Computed properties of NiP2SiSe6 (C2)

This crystal was built from NiP2SnSe6 (C2; itself made from MnPS3 by substitution) by replacing Sn by Si.

Structure relaxed by rev-vdW-DF2 in the program VASP.

Computing times, on virtual CPUs of a shared server
Method | k-points | One run
rev-vdW-DF2 (VASP) | 5×5×5 | 2.8 min on 8 CPUs
One run is the wall time to compute the 10-atom cell from scratch, at fixed geometry with those k-points, plus any analysis of its bands, orbitals and charges, which differs between methods.

The density of states is a broadened average over interpolated bands, and can be 20% or more from the value at the Fermi level itself. The formation energy's elemental references include orthorhombic P. The spins were started parallel, and another order may lie lower.

The crystal is monoclinic, C2 (No. 5), with a = 6.260 Å, b = 10.896 Å, c = 6.776 Å, β = 107.7°. Its sites are P 4c (0.058, 0.0004, 0.171); Ni 2a (0, 0.3348, 0); Se 4c (0.230, 0.3292, 0.751), 4c (0.235, 0.4909, 0.253), 4c (0.244, 0.1785, 0.253); Si 2a (0, 0.6673, 0).

Formation energy (eV/atom): rev-vdW-DF2 gives −0.053
Spin moment per atom (μB): rev-vdW-DF2 gives 0.13
Volume per atom (Å³): rev-vdW-DF2 gives 22.02
Density of states at E_F (states/eV per atom): rev-vdW-DF2 gives 0.51

It has no band gap in rev-vdW-DF2, and the states at the Fermi level are mainly Ni d and Se p. Local-orbital vdW-DF-C09 in the program SIESTA has no result, as its relaxation didn't settle in 14 steps.